Relaxed structures: Hg3STe2

Films of Hg3STe2 with (100) faces were cut to different thicknesses. Each has the bulk's composition, and bare surfaces. Indices refer to the conventional cell of the ordered crystal (Cmc21). The in-plane lattice was held at the bulk's, and all atoms relaxed.

The (100) surface of Hg3STe2 (Cmc21), 6.7 Å film, relaxed in r2SCAN:
12
Lattice="7.7388 0 0 0 7.369 0 0 0 17.3554" pbc="T T F"
Te 1.48 1.148 6.254
Te 6.259 4.833 6.254
Hg 6.774 0.087 7.016
Hg 0.965 3.771 7.016
Hg 2.58 0.211 8.678
S 5.145 1.178 8.678
Hg 5.159 3.895 8.678
S 2.594 4.863 8.678
Hg 6.774 0.087 10.339
Hg 0.965 3.771 10.339
Te 1.48 1.148 11.101
Te 6.259 4.833 11.101

The (100) surface of Hg3STe2 (Cmc21), 6.7 Å film, relaxed in PBEsol:
12
Lattice="7.6763 0 0 0 7.2888 0 0 0 17.3554" pbc="T T F"
Te 1.46 1.137 6.281
Te 6.216 4.781 6.281
Hg 6.709 0.095 7.044
Hg 0.968 3.739 7.044
Hg 2.558 0.186 8.678
S 5.076 1.169 8.678
Hg 5.118 3.83 8.678
S 2.6 4.813 8.678
Hg 6.709 0.095 10.312
Hg 0.968 3.739 10.312
Te 1.46 1.137 11.075
Te 6.216 4.781 11.075

The (100) surface of Hg3STe2 (Cmc21), 13.4 Å film, relaxed in r2SCAN:
24
Lattice="7.7388 0 0 0 7.369 0 0 0 24.0328" pbc="T T F"
Te 1.388 1.134 6.224
Te 6.351 4.818 6.224
Hg 6.749 0.046 7.136
Hg 0.99 3.73 7.136
Hg 2.649 0.033 8.462
Hg 5.089 3.718 8.462
S 5.07 1.123 8.684
S 2.669 4.808 8.684
Hg 6.345 0.352 10.844
Te 1.333 1.171 10.767
Hg 1.394 4.037 10.844
Te 6.406 4.856 10.767
Hg 2.475 0.352 13.189
Hg 5.264 4.037 13.189
Te 5.202 1.171 13.265
Te 2.537 4.856 13.265
S 1.2 1.123 15.349
S 6.539 4.808 15.349
Hg 6.519 0.033 15.571
Hg 1.22 3.718 15.571
Hg 2.88 0.046 16.897
Hg 4.859 3.73 16.897
Te 5.257 1.134 17.808
Te 2.481 4.818 17.808

The (100) surface of Hg3STe2 (Cmc21), 13.4 Å film, relaxed in PBEsol:
24
Lattice="7.6763 0 0 0 7.2888 0 0 0 24.0328" pbc="T T F"
Te 1.377 1.12 6.287
Te 6.299 4.764 6.287
Hg 6.689 0.051 7.184
Hg 0.987 3.696 7.184
Hg 2.626 0.046 8.523
Hg 5.05 3.69 8.523
S 5.018 1.117 8.712
S 2.658 4.762 8.712
Hg 6.297 0.336 10.821
Te 1.321 1.148 10.8
Hg 1.38 3.98 10.821
Te 6.356 4.792 10.8
Hg 2.458 0.336 13.212
Te 5.159 1.148 13.232
Hg 5.218 3.98 13.212
Te 2.518 4.792 13.232
S 1.18 1.117 15.321
S 6.496 4.762 15.321
Hg 6.465 0.046 15.51
Hg 1.212 3.69 15.51
Hg 2.851 0.051 16.849
Hg 4.825 3.696 16.849
Te 5.215 1.12 17.746
Te 2.461 4.764 17.746

The (100) surface of Hg3STe2 (Cmc21), 20.0 Å film, relaxed in r2SCAN:
36
Lattice="7.7388 0 0 0 7.369 0 0 0 30.7103" pbc="T T F"
Te 1.396 1.117 6.198
Te 6.343 4.802 6.198
Hg 6.752 0.032 7.092
Hg 0.987 3.717 7.092
Hg 2.634 0.028 8.456
Hg 5.104 3.713 8.456
S 5.068 1.111 8.636
S 2.671 4.796 8.636
Hg 6.356 0.332 10.769
Te 1.339 1.15 10.768
Hg 1.383 4.016 10.769
Te 6.399 4.834 10.768
Hg 2.466 0.322 13.222
Te 5.186 1.153 13.187
Hg 5.273 4.006 13.222
Te 2.553 4.838 13.187
S 1.221 1.102 15.355
Hg 1.125 3.668 15.355
S 6.517 4.787 15.355
Hg 6.613 7.352 15.355
Hg 2.466 0.322 17.489
Te 5.186 1.153 17.523
Hg 5.273 4.006 17.489
Te 2.553 4.838 17.523
Hg 6.356 0.332 19.941
Te 1.339 1.15 19.942
Hg 1.383 4.016 19.941
Te 6.399 4.834 19.942
S 5.068 1.111 22.075
S 2.671 4.796 22.075
Hg 2.634 0.028 22.254
Hg 5.104 3.713 22.254
Hg 6.752 0.032 23.618
Hg 0.987 3.717 23.618
Te 1.396 1.117 24.513
Te 6.343 4.802 24.513

The (100) surface of Hg3STe2 (Cmc21), 20.0 Å film, relaxed in PBEsol:
36
Lattice="7.6763 0 0 0 7.2888 0 0 0 30.7103" pbc="T T F"
Te 1.383 1.106 6.293
Te 6.293 4.75 6.293
Hg 6.692 0.039 7.178
Hg 0.985 3.684 7.178
Hg 2.615 0.04 8.544
Hg 5.061 3.684 8.544
S 5.016 1.107 8.702
S 2.66 4.751 8.702
Hg 6.301 0.319 10.793
Te 1.322 1.131 10.825
Hg 1.375 3.963 10.793
Te 6.354 4.775 10.825
Te 5.141 1.131 13.2
Te 2.535 4.776 13.2
Hg 2.449 0.31 13.258
Hg 5.228 3.954 13.258
S 1.207 1.091 15.355
Hg 1.12 3.641 15.355
S 6.469 4.736 15.355
Hg 6.557 7.285 15.355
Hg 2.449 0.31 17.452
Te 5.141 1.131 17.511
Hg 5.228 3.954 17.452
Te 2.535 4.776 17.511
Hg 6.301 0.319 19.918
Te 1.322 1.131 19.885
Hg 1.375 3.963 19.918
Te 6.354 4.775 19.885
S 5.016 1.107 22.009
S 2.66 4.751 22.009
Hg 2.615 0.04 22.167
Hg 5.061 3.684 22.167
Hg 6.692 0.039 23.533
Hg 0.985 3.684 23.533
Te 1.383 1.106 24.417
Te 6.293 4.75 24.417
